Monoclinic Ta4RuCo7 from first principles

The starting structure is that of TaCo2 (Fd-3m), with 1/8 of the Co replaced by Ru in one ordered arrangement.

Structure relaxed by PBEsol in the program VASP. Also run on that structure: r2SCAN (VASP) and GAM (VASP). Relaxed separately: the machine-learned potential SevenNet-0.

Computing times, on virtual CPUs of a shared Intel Xeon server
Method | k-points | One run
PBEsol (VASP) | 7×7×5 | not given
GAM (VASP) | 7×7×5 | not given
r2SCAN (VASP) | 7×7×5 | not given
SevenNet-0 | n/a | under 1 s on 1 CPU
PBEsol+DMFT (w2dynamics) | 8×8×6 | 21 min on 16 CPUs
One run is the wall time to compute the 12-atom cell from scratch, at fixed geometry with those k-points, plus any analysis of its bands, orbitals and charges, which differs between methods. DMFT's k-points and times are for primitive cells, which can have fewer atoms, and one run covers its bands and all the iterations of its loop.

GAM is a nonseparable gradient functional of the Minnesota family, made for molecules, including those with transition metals. The density of states is a broadened average over interpolated bands, and can be 20% or more from the value at the Fermi level itself. The spins were started parallel, and another order may lie lower. The k-mesh alone can make changes of about 3% in the density of states, so its trend here is hardly resolved.

Formation energy (eV/atom): PBEsol gives −0.233, SevenNet-0 gives −0.244
Spin moment per atom (μB): PBEsol gives 0.17, r2SCAN gives 0.92, GAM gives 0.62
Volume per atom (Å³): PBEsol gives 12.57, SevenNet-0 gives 13.05
Bulk modulus (GPa): SevenNet-0 gives 213
Density of states within 0.4 eV of E_F (states/eV per atom): PBEsol gives 1.39, r2SCAN gives 1.02, GAM gives 1.38

It has no band gap in PBEsol, and the states at the Fermi level are mainly Co d. Dynamical mean-field theory (PBEsol+DMFT in w2dynamics; U = 7.3 eV and J = 0.88 eV on Co d; U = 4.7 eV and J = 0.62 eV on Ru d) describes the paramagnet at 600 K. Such results depend on U and J. The paramagnet is a Fermi liquid. It has a mass enhancement of 1.4 and no large unscreened d moment.

At 0 K, SevenNet-0 finds a vibration that is very soft or unstable.

Monoclinic, P2/m (No. 10), with a = 4.770 Å, b = 4.717 Å, c = 6.705 Å, β = 90.8°
Co 4o (0.743, 0.248, 0.255), 1c (0, 0, 1/2), 1g (1/2, 0, 1/2), 1e (1/2, 1/2, 0)
Ru 1b (0, 1/2, 0)
Ta 2m (0.257, 0, 0.128), 2n (0.250, 1/2, 0.381)